Relaxed structures: Fe13Ge3

In Fe13Ge3, one Fe atom in 26 (site 2 of 4) was replaced by Li or Ag. All runs used one cell of 32 atoms, in which the atoms and the lattice relaxed.

Li substituting for Fe (site 2 of 4) in Fe13Ge3 (Pm-3m), 1 in 26, spin-polarized, relaxed in r2SCAN:
{"group": "Fm-3m", "cell": {"a": 11.527}, "sites": [["Fe", "4a", 0, 0, 0], ["Fe", "8c", 0.25, 0.25, 0.25], ["Fe", "24e", 0, 0, 0.2509], ["Fe", "32f", 0.1232, 0.1232, 0.1232], ["Fe", "32f", 0.1234, 0.1234, 0.3766], ["Ge", "24d", 0, 0.25, 0.25], ["Li", "4b", 0, 0, 0.5]]}

Li substituting for Fe (site 2 of 4) in Fe13Ge3 (Pm-3m), 1 in 26, spin-polarized, relaxed in PBEsol:
{"group": "Fm-3m", "cell": {"a": 11.255}, "sites": [["Fe", "4a", 0, 0, 0], ["Fe", "8c", 0.25, 0.25, 0.25], ["Fe", "24e", 0, 0, 0.2517], ["Fe", "32f", 0.1237, 0.1237, 0.1237], ["Fe", "32f", 0.1249, 0.1249, 0.3751], ["Ge", "24d", 0, 0.25, 0.25], ["Li", "4b", 0, 0, 0.5]]}

Ag substituting for Fe (site 2 of 4) in Fe13Ge3 (Pm-3m), 1 in 26, spin-polarized, relaxed in r2SCAN:
{"group": "Fm-3m", "cell": {"a": 11.602}, "sites": [["Ag", "4b", 0, 0, 0.5], ["Fe", "4a", 0, 0, 0], ["Fe", "8c", 0.25, 0.25, 0.25], ["Fe", "24e", 0, 0, 0.2524], ["Fe", "32f", 0.1222, 0.1222, 0.1222], ["Fe", "32f", 0.1278, 0.1278, 0.3722], ["Ge", "24d", 0, 0.25, 0.25]]}

Ag substituting for Fe (site 2 of 4) in Fe13Ge3 (Pm-3m), 1 in 26, spin-polarized, relaxed in PBEsol:
{"group": "Fm-3m", "cell": {"a": 11.313}, "sites": [["Ag", "4b", 0, 0, 0.5], ["Fe", "4a", 0, 0, 0], ["Fe", "8c", 0.25, 0.25, 0.25], ["Fe", "24e", 0, 0, 0.2519], ["Fe", "32f", 0.1232, 0.1232, 0.1232], ["Fe", "32f", 0.1293, 0.1293, 0.3707], ["Ge", "24d", 0, 0.25, 0.25]]}
